Computed properties of PtNi6Zn2 (C2/m)

The starting structure is a calculated one from the Alexandria database (agm005770448).

Method
The geometry is from r2SCAN (our DFT code, 500 eV cutoff) under symmetry constraints. Single-point runs followed with the hybrid HSE06 (our DFT code). Values from PBEsol (our DFT code) follow a separate relaxation.

Computing times, on virtual CPUs of a shared AMD EPYC server
Method | k-points | One run
r2SCAN (our DFT code) | 10×10×5 | 2.2 min on 2 CPUs
r2SCAN (VASP) | 10×10×5 | not given
PBEsol (our DFT code) | 10×10×5 | 75 s on 2 CPUs
r2SCAN (our DFT code, second run) | 10×10×5 | 93 s on 2 CPUs
HSE06 (our DFT code) | 10×10×5 | 2.5 min on 16 CPUs
HISS (our DFT code) | 10×10×5 | 2.3 min on 16 CPUs
PBEsol+DMFT (w2dynamics) | 10×10×4 | not given
One run is the wall time to compute the 9-atom cell from scratch, at fixed geometry with those k-points, plus any analysis of its bands, orbitals and charges, which differs between methods. DMFT's k-points and times are for primitive cells, which can have fewer atoms, and one run covers its bands and all the iterations of its loop.

r2SCAN tends to overstate a metal's moments. HSE06 tends to make a metal's bands too wide and its moments too large, so a GGA is often nearer to measurement. The density of states is a broadened average over interpolated bands, and can be 20% or more from the value at the Fermi level itself. The spins were started parallel, and another order may lie lower. The k-mesh alone can make changes of about 3% in the density of states, so its trend here is hardly resolved.

Structure
data_PtNi6Zn2
_symmetry_space_group_name_H-M 'C2/m'
_symmetry_Int_Tables_number 12
_cell_length_a 8.005
_cell_length_b 3.594
_cell_length_c 7.645
_cell_angle_alpha 90
_cell_angle_beta 108.33
_cell_angle_gamma 90
loop_
_atom_site_label
_atom_site_fract_x
_atom_site_fract_y
_atom_site_fract_z
Ni1 0.0025 0 0.343
Ni2 0.3359 0 0.12
Ni3 0.3381 0 0.4478
Zn1 0.6738 0 0.232
Pt1 0 0 0

Properties
Property | r2SCAN | HSE06 | PBEsol
Formation energy (eV/atom) | −0.135 | n/a | −0.144
Spin moment per atom (μB) | 0.37 | 0.49 | 0.22
Volume per atom (Å³) | 11.60 | n/a | 11.43
Bulk modulus (GPa) | n/a | n/a | 208
Density of states at E_F (states/eV per atom) | 0.84 | 0.36 | 1.19
Shear modulus (GPa) | n/a | n/a | 77

It has no band gap in r2SCAN, and the states at the Fermi level are mainly Ni d. It has none in HSE06 or HISS either. Dynamical mean-field theory (PBEsol+DMFT in w2dynamics; U = 8.5 eV and J = 0.93 eV on Ni d) describes the paramagnet at 600 K. Such results depend on U and J. The paramagnet is a Fermi liquid. It has a mass enhancement of 2.0 and no large unscreened d moment.

Stability
At 0 K, PBEsol finds no imaginary vibration at the zone centre.